Crystal record: Cd4Sn4S2Te5Se (P2/m)

This crystal was derived from Pb2Sn2SSe3 (R-3m; itself made from PbSe by substitution) by replacing 83.3% of the Se by Te in an ordered pattern, then replacing Pb by Cd.

Method
We optimised the atoms and lattice with plane-wave r2SCAN in VASP, keeping the symmetry. For comparison we relaxed it with PBEsol (VASP) and the machine-learned potential PET-OMat-S.

Computing times, on virtual CPUs of a shared Intel Xeon server
Method | k-points | One run
r2SCAN (VASP) | 8×5×3 | 4.3 min on 16 CPUs
PBEsol (VASP) | 8×5×3 | 4.8 min on 8 CPUs
LAK (VASP) | 8×5×3 | 20 min on 4 CPUs
v2-sregTM (VASP) | 8×5×3 | 5.3 min on 8 CPUs
HSE06 (VASP) | 4×3×1 | 11 min on 16 CPUs
PET-OMat-S | n/a | under 1 s on 1 CPU
One run is the wall time to compute the 16-atom cell from scratch, at fixed geometry with those k-points, plus any analysis of its bands, orbitals and charges, which differs between methods.

A machine-learned potential finds that this structure, once disturbed, distorts and gains at least 23 meV per atom. The formation energy's elemental references include the S8 molecule.

Structure
{"space_group": "P2/m (No. 10)", "abc_angstrom": [7.382, 4.275, 14.136], "angles": [90, 100, 90], "sites": [["S", "1a", 0, 0, 0], ["S", "1e", 0.5, 0.5, 0], ["Te", "2n", 0.2444, 0.5, 0.2347], ["Te", "2m", 0.7412, 0, 0.2259], ["Te", "1g", 0.5, 0, 0.5], ["Se", "1f", 0, 0.5, 0.5], ["Sn", "2n", 0.6305, 0.5, 0.3661], ["Sn", "2m", 0.1138, 0, 0.3712], ["Cd", "2m", 0.3661, 0, 0.104], ["Cd", "2n", 0.8684, 0.5, 0.1031]]}

Cd has 3 S at 2.84 to 2.87 and 3 Te at 3.00 to 3.06 Å.

Properties
Formation energy (eV/atom): r2SCAN gives −0.375, PBEsol gives −0.320, PET-OMat-S gives −0.327
Volume per atom (Å³): r2SCAN gives 27.46, PBEsol gives 26.44, PET-OMat-S gives 27.94
Bulk modulus (GPa): PET-OMat-S gives 48

It has no band gap in r2SCAN.

Stability
At 0 K, PET-OMat-S finds it unstable, with imaginary vibration at the zone centre (down to 62i cm⁻¹).